Relaxed structures: MgZnO2

In MgZnO2, every Mg atom was replaced by Cd or Sn. Each began in the structure of MgZnO2, and the atoms and the lattice relaxed within its symmetry.

CdZnO2 (P-4m2), relaxed in PBE (GPAW):
{"group": "P-4m2", "cell": {"a": 3.412, "c": 4.948}, "sites": [["Cd", "1a", 0, 0, 0], ["O", "2g", 0, 0.5, 0.7164], ["Zn", "1c", 0.5, 0.5, 0.5]]}

SnZnO2 (P-4m2), unstable to distortion according to a learned potential, relaxed in PBE (GPAW):
{"group": "P-4m2", "cell": {"a": 3.486, "c": 5.163}, "sites": [["O", "2g", 0, 0.5, 0.7007], ["Sn", "1a", 0, 0, 0], ["Zn", "1c", 0.5, 0.5, 0.5]]}

CdZnO2 (P-4m2), held on the lattice of MgZnO2, relaxed in PBE (GPAW):
{"group": "P-4m2", "cell": {"a": 3.283, "c": 4.549}, "sites": [["Cd", "1a", 0, 0, 0], ["O", "2g", 0, 0.5, 0.7121], ["Zn", "1c", 0.5, 0.5, 0.5]]}
